Crystal record: BaMgPt2In (I-4m2)

The starting structure is a calculated one from the Open Quantum Materials Database.

Method
Our DFT code relaxed the cell in r2SCAN, with our DFT code's soft PAW datasets, plane waves to 500 eV, Gaussian smearing of 0.1 eV. A copy was also relaxed with PBEsol (our DFT code), the machine-learned potential PET-OMat-S and the hybrid HISS (our DFT code).

Computing times, on virtual CPUs of a shared AMD EPYC server
Method | k-points | One run
r2SCAN (our DFT code) | 9×9×9 | 89 s on 1 CPU
r2SCAN (VASP) | 9×9×9 | not given
PBEsol (our DFT code) | 9×9×9 | 38 s on 1 CPU
SCAN (VASP) | 9×9×9 | not given
HISS (our DFT code) | 9×9×9 | 1.9 min on 8 CPUs
HSE06 (our DFT code) | 9×9×9 | 71 s on 8 CPUs
PET-OMat-S | n/a | under 1 s on 1 CPU
One run is the wall time to compute the 5-atom cell from scratch, at fixed geometry with those k-points, plus any analysis of its bands, orbitals and charges, which differs between methods.

HISS tends to make a metal's bands too wide and its moments too large, so a GGA is often nearer to measurement. HISS is a doubly range-separated hybrid on PBE, with exact exchange only at middle range. The density of states is a broadened average over interpolated bands, and can be 20% or more from the value at the Fermi level itself.

Properties
Property | Method and value
Formation energy (eV/atom) | r2SCAN gives −0.834, PBEsol gives −0.710, PET-OMat-S gives −0.744
Bulk modulus (GPa) | PBEsol gives 80, PET-OMat-S gives 70, HISS gives 76
Density of states within 0.4 eV of E_F (states/eV per atom) | r2SCAN gives 0.45, PBEsol gives 0.47, HISS gives 0.39
Shear modulus (GPa) | PBEsol gives 24, PET-OMat-S gives 22, HISS gives 24

Stability
At 0 K, PBEsol finds no imaginary vibration at the zone centre.

Structure
data_BaMgPt2In
_symmetry_space_group_name_H-M 'I-4m2'
_symmetry_Int_Tables_number 119
_cell_length_a 4.424
_cell_length_b 4.424
_cell_length_c 11.963
_cell_angle_alpha 90
_cell_angle_beta 90
_cell_angle_gamma 90
loop_
_atom_site_label
_atom_site_fract_x
_atom_site_fract_y
_atom_site_fract_z
Mg1 0.5 0 0.25
In1 0 0.5 0.25
Ba1 0 0 0
Pt1 0 0 0.386